Relaxed structures: AlH3

In AlH3, a fraction x of the H atoms was replaced by F. Every composition used one cell of 8 atoms with 6 of these sites, and the atoms and the lattice relaxed.

AlH3 (R-3c), relaxed in r2SCAN (VASP):
{"group": "R-3c", "cell": {"a": 4.418, "c": 11.742}, "sites": [["Al", "6b", 0, 0, 0], ["H", "18e", 0, 0.3711, 0.25]]}

Al2H5F (C2), relaxed in r2SCAN (VASP):
{"group": "C2", "cell": {"a": 7.989, "b": 4.477, "c": 4.687, "beta": 122.12}, "sites": [["Al", "4c", 0.2442, 0.7499, 0.7451], ["F", "2a", 0, 0.3626, 0], ["H", "2b", 0, 0.6461, 0.5], ["H", "4c", 0.1966, 0.0589, 0.5048], ["H", "4c", 0.1972, 0.9368, 0.0108]]}

Al2H5F (C2), relaxed in PBEsol (VASP):
{"group": "C2", "cell": {"a": 7.911, "b": 4.435, "c": 4.687, "beta": 121.57}, "sites": [["Al", "4c", 0.2438, 0.7502, 0.7449], ["F", "2a", 0, 0.3746, 0], ["H", "2b", 0, 0.6308, 0.5], ["H", "4c", 0.1894, 0.0707, 0.5088], ["H", "4c", 0.1905, 0.9264, 0.0149]]}

AlHF2 (C2/c), relaxed in r2SCAN (VASP):
{"group": "C2/c", "cell": {"a": 8.107, "b": 4.933, "c": 5.035, "beta": 126.23}, "sites": [["Al", "4d", 0.25, 0.25, 0.5], ["F", "8f", 0.2124, 0.0468, 0.7591], ["H", "4e", 0, 0.3223, 0.25]]}

AlHF2 (C2/c), relaxed in PBEsol (VASP):
{"group": "C2/c", "cell": {"a": 8.218, "b": 4.993, "c": 5.07, "beta": 126.47}, "sites": [["Al", "4d", 0.25, 0.25, 0.5], ["F", "8f", 0.2167, 0.4575, 0.7591], ["H", "4e", 0, 0.1842, 0.25]]}

AlHF2 (C2/c), relaxed in LDA (ABINIT):
{"group": "C2/c", "cell": {"a": 7.985, "b": 4.828, "c": 4.97, "beta": 125.69}, "sites": [["Al", "4d", 0.25, 0.25, 0.5], ["F", "8f", 0.205, 0.0516, 0.7563], ["H", "4e", 0, 0.34, 0.25]]}

Al2HF5 (C2), relaxed in r2SCAN (VASP):
{"group": "C2", "cell": {"a": 8.273, "b": 4.88, "c": 5.026, "beta": 124.85}, "sites": [["Al", "4c", 0.2443, 0.7489, 0.7447], ["F", "2a", 0, 0.3399, 0], ["F", "4c", 0.2055, 0.0447, 0.4999], ["F", "4c", 0.2059, 0.9524, 0.0037], ["H", "2b", 0, 0.6681, 0.5]]}

Al2HF5 (C2), relaxed in PBEsol (VASP):
{"group": "C2", "cell": {"a": 8.387, "b": 4.943, "c": 5.06, "beta": 125.12}, "sites": [["Al", "4c", 0.2448, 0.7492, 0.7451], ["F", "2a", 0, 0.3322, 0], ["F", "4c", 0.2096, 0.04, 0.4994], ["F", "4c", 0.21, 0.957, 0.0032], ["H", "2b", 0, 0.6753, 0.5]]}
